Computed properties of Mn3Cu2Ag3 (Immm)

This crystal was derived from Ni3Cu2Zn3 (Immm) by replacing Ni by Mn, then replacing Zn by Ag.

We optimised the atoms and lattice with plane-wave r2SCAN in VASP, keeping the symmetry. For comparison we relaxed it with PBEsol (VASP) and the machine-learned potential PET-OMat-S.

Computing times, on virtual CPUs of a shared Intel Xeon server
Method | k-points | One run
r2SCAN (VASP) | 9×9×9 | not given
PBEsol (VASP) | 9×9×9 | not given
PET-OMat-S | n/a | under 1 s on 1 CPU
PBEsol+DMFT (w2dynamics) | 10×10×10 | 8.4 min on 16 CPUs
One run is the wall time to compute the 8-atom cell from scratch, at fixed geometry with those k-points, plus any analysis of its bands, orbitals and charges, which differs between methods. DMFT's k-points and times are for primitive cells, which can have fewer atoms, and one run covers its bands and all the iterations of its loop.

r2SCAN tends to overstate a metal's moments. The formation energy's elemental references include antiferromagnetic fcc Mn. The density of states is a broadened average over interpolated bands, and can be 20% or more from the value at the Fermi level itself. The spins were started parallel, and another order may lie lower.

The crystal is orthorhombic (Immm). Its primitive cell in POSCAR format:
Mn3Cu2Ag3
1.0
0 -3.8881 0
-3.987 0 0
1.9935 1.944 -7.8739
Mn Cu Ag
3 2 3
Direct
0 0 0
0.1373 0.6373 0.2745
0.8627 0.3627 0.7255
0.7514 0.7514 0.5028
0.2486 0.2486 0.4972
0.5 0.5 0
0.3676 0.8676 0.7351
0.6324 0.1324 0.2649

Property | r2SCAN | PBEsol | PET-OMat-S
Formation energy (eV/atom) | 0.072 | 0.301 | 0.214
Spin moment per atom (μB) | 1.60 | 1.48 | n/a
Volume per atom (Å³) | 15.26 | 14.42 | 15.24
Bulk modulus (GPa) | n/a | n/a | 100
Density of states at E_F (states/eV per atom) | 0.44 | 0.70 | n/a

It has no band gap in r2SCAN. Dynamical mean-field theory (PBEsol+DMFT in w2dynamics; U = 6 eV and J = 0.76 eV on Mn d) describes the paramagnet at 600 K. Such results depend on U and J. The paramagnet is a metal whose carriers scatter strongly off the large moments of Mn, so no mass enhancement is given. It has unscreened d moments of up to 3.9 μB.

At 0 K, PET-OMat-S finds no imaginary vibration in a supercell of 32 atoms. In r2SCAN it is unstable against its elements.